Relaxed structures: K2Se

Films of K2Se with (111) faces were cut to different thicknesses. Each has the bulk's composition, and bare surfaces. The in-plane lattice was held at the bulk's, and all atoms relaxed.

K2Se (Fm-3m), relaxed in LDA (Quantum ESPRESSO):
{"group": "Fm-3m", "cell": {"a": 7.429}, "sites": [["K", "8c", 0.25, 0.25, 0.25], ["Se", "4a", 0, 0, 0]]}

The (111) surface of K2Se (Fm-3m), 4.3 Å film, relaxed in LDA (Quantum ESPRESSO):
3
Lattice="5.2528 0 0 -2.6264 4.549 0 0 0 15.1554" pbc="T T F"
K 0 0 6.5
Se 2.626 1.516 7.578
K 0 3.033 8.656

The (111) surface of K2Se (Fm-3m), 8.6 Å film, relaxed in LDA (Quantum ESPRESSO):
6
Lattice="5.2528 0 0 -2.6264 4.549 0 0 0 19.4663" pbc="T T F"
K 0 0 6.516
Se 2.626 1.516 7.554
K 0 3.033 8.674
K 2.626 1.516 10.793
Se 0 3.033 11.912
K 0 0 12.951

The (111) surface of K2Se (Fm-3m), 12.9 Å film, relaxed in LDA (Quantum ESPRESSO):
9
Lattice="5.2528 0 0 -2.6264 4.549 0 0 0 23.7772" pbc="T T F"
K 0 0 6.507
Se 2.626 1.516 7.549
K 0 3.033 8.664
K 2.626 1.516 10.796
Se 0 3.033 11.889
K 0 0 12.981
K 0 3.033 15.113
Se 0 0 16.228
K 2.626 1.516 17.271

The (111) surface of K2Se (Fm-3m), 17.2 Å film, relaxed in LDA (Quantum ESPRESSO):
12
Lattice="5.2528 0 0 -2.6264 4.549 0 0 0 28.0881" pbc="T T F"
K 0 0 6.497
Se 2.626 1.516 7.539
K 0 3.033 8.654
K 2.626 1.516 10.788
Se 0 3.033 11.883
K 0 0 12.97
K 0 3.033 15.118
Se 0 0 16.206
K 2.626 1.516 17.3
K 0 0 19.434
Se 2.626 1.516 20.549
K 0 3.033 21.591
